Relaxed structures: WMo3Se6Te2

One point defect at a time was put into WMo3Se6Te2: Se vacancy (site 2 of 3); W-on-Te antisite. The perfect cell has 24 atoms. Its lattice was held, and the atoms relaxed.

WMo3Se6Te2 (Imm2), relaxed in r2SCAN+rVV10:
{"group": "Imm2", "cell": {"a": 3.361, "b": 26.929, "c": 5.82}, "sites": [["Mo", "2b", 0, 0.5, 0.3419], ["Mo", "4d", 0, 0.2498, 0.6664], ["Se", "4d", 0, 0.1891, 0.3318], ["Se", "4d", 0, 0.3109, 0.3342], ["Se", "4d", 0, 0.4382, 0.6682], ["Te", "4d", 0, 0.0684, 0.666], ["W", "2a", 0, 0, 0.3248]]}

WMo3Se6Te2 (Imm2), relaxed in rVV10:
{"group": "Imm2", "cell": {"a": 3.414, "b": 26.984, "c": 5.911}, "sites": [["Mo", "2b", 0, 0.5, 0.6584], ["Mo", "4d", 0, 0.2497, 0.3333], ["Se", "4d", 0, 0.1882, 0.6681], ["Se", "4d", 0, 0.3118, 0.6653], ["Se", "4d", 0, 0.4372, 0.3321], ["Te", "4d", 0, 0.0694, 0.3341], ["W", "2a", 0, 0, 0.6756]]}

A neutral Se vacancy (site 2 of 3) in WMo3Se6Te2 (Imm2), 24-atom cell, relaxed in r2SCAN+rVV10:
23
Lattice="3.3605 0 -5.8202 3.3605 0 5.8202 1.6803 -13.4645 2.9101" pbc="T T T"
Mo 3.331 -6.748 -1.948
Se 3.361 -1.647 -1.91
Se 5.041 -8.374 -0.98
Se 5.04 -5.112 -1.034
Mo 5.041 -13.448 -0.901
Mo 1.68 -6.74 0.908
Mo 5.041 -6.736 0.942
Se 5.041 -11.787 1
Te 1.68 -1.83 0.986
Te 5.042 -1.83 0.987
W 3.361 -13.448 1.914
W 6.721 -13.449 1.914
Se 3.37 -8.378 1.902
Se 6.711 -8.378 1.902
Se 3.331 -5.115 1.936
Se 6.75 -5.115 1.937
Te 3.366 -11.606 3.901
Te 6.717 -11.606 3.901
Mo 3.39 -6.747 3.872
Se 3.361 -1.649 3.913
Se 5.04 -5.12 4.819
Mo 5.041 -13.454 4.922
Se 5.041 -11.789 6.821

A neutral Se vacancy (site 2 of 3) in WMo3Se6Te2 (Imm2), 24-atom cell, relaxed in rVV10:
23
Lattice="3.4143 0 -5.9107 3.4143 0 5.9107 1.7072 -13.4921 2.9554" pbc="T T T"
Mo 3.381 -6.766 -1.971
Se 3.415 -1.677 -1.946
Se 5.121 -8.42 -0.989
Se 5.121 -5.1 -1.043
Mo 5.122 -13.475 -0.92
Mo 1.706 -6.758 0.923
Se 5.122 -11.783 1.009
Mo 5.122 -6.754 0.963
Te 1.707 -1.86 0.997
Te 5.123 -1.861 0.998
W 3.415 -13.475 1.938
W 6.829 -13.475 1.938
Se 3.423 -8.424 1.937
Se 6.82 -8.424 1.937
Se 3.385 -5.105 1.973
Se 6.857 -5.104 1.973
Mo 3.447 -6.765 3.94
Te 3.42 -11.6 3.957
Te 6.823 -11.6 3.958
Se 3.415 -1.68 3.968
Se 5.121 -5.105 4.898
Mo 5.121 -13.481 4.994
Se 5.121 -11.784 6.92

A neutral W-on-Te antisite in WMo3Se6Te2 (Imm2), 24-atom cell, relaxed in r2SCAN+rVV10:
24
Lattice="3.3605 0 -5.8202 3.3605 0 5.8202 1.6803 -13.4645 2.9101" pbc="T T T"
Mo 3.31 -6.756 -1.892
Se 3.284 -1.879 -1.925
W 4.863 -0.023 -1.181
Se 4.979 -8.409 -0.933
Se 5.002 -5.129 -0.928
Mo 5.005 -13.419 -0.731
Te 5.078 -1.802 0.897
Se 5.043 -11.549 1.001
Mo 1.637 -6.77 1.015
Mo 4.997 -6.773 1.016
Te 1.702 -1.688 0.958
W 3.528 -13.392 1.793
Se 3.316 -8.411 1.976
Se 6.683 -8.413 2.004
Se 3.32 -5.129 1.986
Se 6.677 -5.127 1.982
W 7.152 -11.926 3.563
Te 3.334 -11.557 3.847
Se 3.408 -1.529 3.841
Mo 3.316 -6.782 3.921
Mo 5.189 -13.29 4.802
Se 5.004 -8.412 4.896
Se 4.984 -5.125 4.895
Se 5.048 -11.749 6.848

A neutral W-on-Te antisite in WMo3Se6Te2 (Imm2), 24-atom cell, relaxed in rVV10:
24
Lattice="3.4143 0 -5.9107 3.4143 0 5.9107 1.7072 -13.4921 2.9554" pbc="T T T"
Se 3.36 -1.916 -1.959
Mo 3.353 -6.765 -1.92
W 4.96 -0.015 -1.187
Se 5.047 -8.449 -0.947
Se 5.075 -5.112 -0.942
Mo 5.086 -13.445 -0.748
Te 5.171 -1.863 0.908
Se 5.143 -11.542 1.011
Mo 1.655 -6.78 1.032
Mo 5.069 -6.784 1.032
Te 1.734 -1.717 0.966
W 3.606 -13.427 1.805
Se 6.782 -8.453 2.038
Se 3.361 -8.449 2.006
Se 3.364 -5.11 2.019
Se 6.776 -5.109 2.014
W 7.2 -11.916 3.674
Te 3.39 -11.568 3.897
Se 3.473 -1.557 3.9
Mo 3.361 -6.795 3.983
Mo 5.308 -13.314 4.862
Se 5.077 -8.453 4.974
Se 5.054 -5.105 4.972
Se 5.146 -11.754 6.942
